Relaxed structures: AlB2P2As

Films of AlB2P2As with (11-20) faces were cut to different thicknesses. Each has the bulk's composition, and bare surfaces. Indices refer to the conventional cell of the ordered crystal (P3m1). The in-plane lattice was held at the bulk's, and all atoms relaxed.

AlB2P2As (P3m1), relaxed in PBE (VASP):
{"group": "P3m1", "cell": {"a": 3.487, "c": 8.769}, "sites": [["Al", "1a", 0, 0, 0.9977], ["As", "1c", "2/3", "1/3", 0.4171], ["B", "1b", "1/3", "2/3", 0.3392], ["B", "1c", "2/3", "1/3", 0.6561], ["P", "1a", 0, 0, 0.7253], ["P", "1b", "1/3", "2/3", 0.1146]]}

The (11-20) surface of AlB2P2As (P3m1), 3.5 Å film, relaxed in PBE (VASP):
12
Lattice="8.7689 0 0 0 6.0395 0 0 0 14.7434" pbc="T T F"
P 7.638 1.116 6.061
As 5.078 5.114 6.493
P 2.267 3.298 6.739
B 5.978 0.847 6.987
Al 0 2.812 7.205
B 3.152 4.932 7.168
Al 0 5.831 7.539
B 3.152 1.912 7.576
B 5.978 3.866 7.756
P 2.267 0.278 8.005
As 5.078 2.094 8.25
P 7.638 4.136 8.682

The (11-20) surface of AlB2P2As (P3m1), 5.2 Å film, relaxed in PBE (VASP):
18
Lattice="8.7689 0 0 0 6.0395 0 0 0 16.4869" pbc="T T F"
P 7.724 0.91 6.067
As 5.059 5.072 6.387
P 2.432 3.146 6.617
Al 0.068 2.859 6.698
B 5.982 0.844 6.852
B 3.13 4.909 7.097
P 2.277 0.19 8.243
Al 8.56 0.244 8.243
B 2.993 2.067 8.243
As 5.104 2.094 8.243
B 5.716 4.105 8.243
P 7.67 4.137 8.243
B 3.13 4.909 9.389
B 5.982 0.844 9.634
Al 0.068 2.859 9.789
P 2.432 3.146 9.87
As 5.059 5.072 10.1
P 7.724 0.91 10.419

The (11-20) surface of AlB2P2As (P3m1), 7.0 Å film, relaxed in PBE (VASP):
24
Lattice="8.7689 0 0 0 6.0395 0 0 0 18.2303" pbc="T T F"
P 7.677 0.942 5.979
As 5.091 5.044 6.456
P 2.445 3.115 6.646
Al 0.091 2.824 6.711
B 5.963 0.849 6.86
B 3.138 4.898 7.09
Al 8.663 0.138 8.013
B 5.793 4.053 8.244
P 7.738 4.086 8.248
P 2.32 0.123 8.271
B 2.981 2.056 8.281
As 5.099 2.07 8.262
B 2.981 5.075 9.95
B 5.793 1.033 9.986
P 7.738 1.066 9.982
P 2.32 3.142 9.959
As 5.099 5.09 9.969
Al 8.663 3.158 10.217
B 3.138 1.878 11.14
B 5.963 3.869 11.371
Al 0.091 5.844 11.519
P 2.445 0.095 11.584
As 5.091 2.024 11.775
P 7.677 3.962 12.251

The (11-20) surface of AlB2P2As (P3m1), 8.7 Å film, relaxed in PBE (VASP):
30
Lattice="8.7689 0 0 0 6.0395 0 0 0 19.9738" pbc="T T F"
P 7.691 0.904 5.955
As 5.071 5.043 6.431
Al 0.091 2.794 6.666
P 2.448 3.101 6.679
B 5.985 0.834 6.855
B 3.143 4.882 7.126
Al 8.673 0.118 8.012
P 7.702 4.084 8.137
P 2.321 0.117 8.321
B 3.01 2.054 8.327
As 5.12 2.06 8.263
B 5.75 4.066 8.254
B 5.841 1.038 9.987
P 7.804 1.026 9.987
P 2.417 3.05 9.987
Al 8.767 3.127 9.987
B 2.952 5.071 9.987
As 5.087 5.086 9.987
B 3.01 2.054 11.647
P 2.321 0.117 11.653
As 5.12 2.06 11.711
B 5.75 4.066 11.72
P 7.702 4.084 11.837
Al 8.673 0.118 11.961
B 3.143 4.882 12.847
B 5.985 0.834 13.119
Al 0.091 2.794 13.308
P 2.448 3.101 13.295
As 5.071 5.043 13.543
P 7.691 0.904 14.019
